Crystal record: Au5AgSb (P4/mmm)

The starting structure is a calculated one from the Alexandria database (agm003759800).

VASP relaxed the cell in r2SCAN, with PBE PAW potentials (Ag, Sb, Au), a 450 eV cutoff, Gaussian smearing of 0.1 eV. A copy was also relaxed with PBEsol (Quantum ESPRESSO), the machine-learned potential PET-OMat-S and SCAN+rVV10 (VASP).

Computing times, on virtual CPUs of a shared Intel Xeon server
Method | k-points | One run
r2SCAN (VASP) | 10×10×5 | not given
r2SCAN (GPAW) | 10×10×5 | 2.7 min on 8 CPUs
PBEsol (Quantum ESPRESSO) | 10×10×5 | not given
rSCAN (VASP) | 10×10×5 | not given
SCAN+rVV10 (VASP) | 10×10×5 | not given
HSE06 (VASP) | 8×8×4 | not given
PET-OMat-S | n/a | under 1 s on 1 CPU
One run is the wall time to compute the 7-atom cell from scratch, at fixed geometry with those k-points, plus any analysis of its bands, orbitals and charges, which differs between methods. HSE06 (VASP) takes its exact exchange from every second k-point along each axis.

SCAN+rVV10 is the meta-GGA SCAN with nonlocal correlation for dispersion forces. The density of states is a broadened average over interpolated bands, and can be 20% or more from the value at the Fermi level itself.

data_Au5AgSb
_symmetry_space_group_name_H-M 'P4/mmm'
_symmetry_Int_Tables_number 123
_cell_length_a 4.088
_cell_length_b 4.088
_cell_length_c 8.254
_cell_angle_alpha 90
_cell_angle_beta 90
_cell_angle_gamma 90
loop_
_atom_site_label
_atom_site_fract_x
_atom_site_fract_y
_atom_site_fract_z
Ag1 0 0 0
Sb1 0 0 0.5
Au1 0.5 0.5 0
Au2 0 0.5 0.2552

Property | Method and value
Formation energy (eV/atom) | r2SCAN gives 0.023, PBEsol gives 0.028, PET-OMat-S gives 0.000, SCAN+rVV10 gives 0.001
Volume per atom (Å³) | r2SCAN gives 19.71, PBEsol gives 19.09, PET-OMat-S gives 20.21, SCAN+rVV10 gives 18.99
Bulk modulus (GPa) | PET-OMat-S gives 96
Density of states at E_F (states/eV per atom) | r2SCAN gives 0.39, PBEsol gives 0.42, SCAN+rVV10 gives 0.42
Highest phonon at Γ (cm⁻¹) | PET-OMat-S gives 133

It has no band gap in r2SCAN. It has none in HSE06 either.

At 0 K, local-orbital vdW-DF in the program SIESTA finds no imaginary vibration at the zone centre. In r2SCAN it is unstable against its elements.